Relaxed structures: BaSnS2

Films of BaSnS2 with (010) faces were cut to different thicknesses. Each has the bulk's composition, and bare surfaces. The in-plane lattice was held at the bulk's, and all atoms relaxed.

BaSnS2 (P21/c), relaxed in PBEsol (VASP):
{"group": "P2_1/c", "cell": {"a": 6.046, "b": 12.039, "c": 6.196, "beta": 96.82}, "sites": [["Ba", "4e", 0.0638, 0.6193, 0.2626], ["S", "4e", 0.1229, 0.6249, 0.7692], ["S", "4e", 0.425, 0.1579, 0.1125], ["Sn", "4e", 0.4546, 0.131, 0.6969]]}

BaSnS2 (P21/c), relaxed in PBE+D3 (SIESTA):
{"group": "P2_1/c", "cell": {"a": 6.161, "b": 12.263, "c": 6.3, "beta": 95.84}, "sites": [["Ba", "4e", 0.0582, 0.6216, 0.2645], ["S", "4e", 0.1136, 0.6231, 0.7701], ["S", "4e", 0.4334, 0.1584, 0.1186], ["Sn", "4e", 0.4614, 0.1291, 0.7011]]}

The (010) surface of BaSnS2 (P21/c), 6.0 Å film, relaxed in PBEsol (VASP):
8
Lattice="6.1966 0.0101 0 -0.7264 6.0017 0 0 0 16.1501" pbc="T T F"
Ba 1.614 0.375 6.542
S 4.702 0.769 6.623
Sn 4.588 3.304 6.759
S 1.937 3.436 6.842
S 5.035 3.441 9.308
Sn 1.489 3.299 9.391
S 1.604 0.764 9.527
Ba 4.712 0.38 9.608

The (010) surface of BaSnS2 (P21/c), 6.0 Å film, relaxed in PBE+D3 (SIESTA):
8
Lattice="6.2991 0.063 0 -0.6873 6.1225 0 0 0 16.1501" pbc="T T F"
Ba 1.679 0.422 6.528
S 4.811 0.805 6.587
Sn 4.672 3.404 6.698
S 1.957 3.528 6.834
S 5.107 3.559 9.316
Sn 1.522 3.373 9.452
Ba 4.829 0.454 9.622
S 1.661 0.774 9.563

The (010) surface of BaSnS2 (P21/c), 12.0 Å film, relaxed in PBEsol (VASP):
16
Lattice="6.1966 0.0101 0 -0.7264 6.0017 0 0 0 22.163" pbc="T T F"
Ba 1.677 0.441 6.533
S 4.763 0.874 6.557
Sn 4.659 3.382 6.823
S 2.027 3.518 7.045
S 5.11 3.439 9.382
S 1.621 0.707 9.535
Ba 4.715 0.377 9.628
Sn 1.528 3.255 9.594
Ba 0.755 5.635 12.536
Sn 3.942 2.757 12.569
S 3.85 5.305 12.628
S 0.361 2.573 12.781
S 3.443 2.494 15.118
Sn 0.811 2.63 15.34
S 0.708 5.138 15.606
Ba 3.793 5.571 15.63

The (010) surface of BaSnS2 (P21/c), 12.0 Å film, relaxed in PBE+D3 (SIESTA):
16
Lattice="6.2991 0.063 0 -0.6873 6.1225 0 0 0 22.163" pbc="T T F"
Ba 1.7 0.379 6.471
S 4.831 0.807 6.461
Sn 4.709 3.383 6.661
S 2.015 3.499 6.917
S 5.172 3.518 9.283
S 1.659 0.681 9.523
Sn 1.542 3.301 9.536
Ba 4.807 0.409 9.584
Sn 4.07 2.885 12.627
S 3.953 5.505 12.64
Ba 0.804 5.777 12.579
S 0.44 2.668 12.88
S 3.597 2.686 15.246
Sn 0.903 2.802 15.502
S 0.781 5.379 15.702
Ba 3.912 5.807 15.692

The (010) surface of BaSnS2 (P21/c), 18.0 Å film, relaxed in PBEsol (VASP):
24
Lattice="6.1966 0.0101 0 -0.7264 6.0017 0 0 0 28.176" pbc="T T F"
Ba 1.648 0.431 6.525
S 4.734 0.858 6.53
Sn 4.637 3.359 6.831
S 2.003 3.509 7.064
S 5.073 3.384 9.39
S 1.578 0.676 9.528
Ba 4.673 0.318 9.606
Sn 1.486 3.221 9.603
Ba 0.747 5.619 12.52
Sn 3.949 2.732 12.644
S 3.845 5.274 12.584
S 0.348 2.55 12.971
S 3.446 2.555 15.205
Sn 0.851 2.727 15.532
S 0.747 5.269 15.592
Ba 3.846 5.624 15.656
Ba 1.574 0.313 18.57
S 4.676 0.681 18.648
Sn 4.585 3.226 18.574
S 1.974 3.379 18.786
S 5.101 3.514 21.112
Sn 1.539 3.354 21.345
S 1.636 0.853 21.646
Ba 4.747 0.436 21.651

The (010) surface of BaSnS2 (P21/c), 18.0 Å film, relaxed in PBE+D3 (SIESTA):
24
Lattice="6.2991 0.063 0 -0.6873 6.1225 0 0 0 28.176" pbc="T T F"
Ba 1.681 0.392 6.409
S 4.811 0.815 6.385
Sn 4.694 3.389 6.601
S 1.999 3.513 6.869
S 5.152 3.511 9.221
Ba 4.787 0.401 9.515
S 1.636 0.687 9.464
Sn 1.518 3.307 9.482
S 3.965 5.502 12.542
Ba 0.815 5.805 12.513
Sn 4.078 2.894 12.606
S 0.431 2.686 12.949
S 3.58 2.718 15.227
Sn 0.929 2.863 15.57
S 0.815 5.47 15.634
Ba 3.965 5.836 15.663
Ba 1.637 0.369 18.661
S 4.786 0.719 18.712
Sn 4.667 3.338 18.694
S 2.002 3.48 18.955
S 5.148 3.544 21.307
Sn 1.544 3.358 21.575
Ba 4.831 0.423 21.767
S 1.662 0.783 21.791
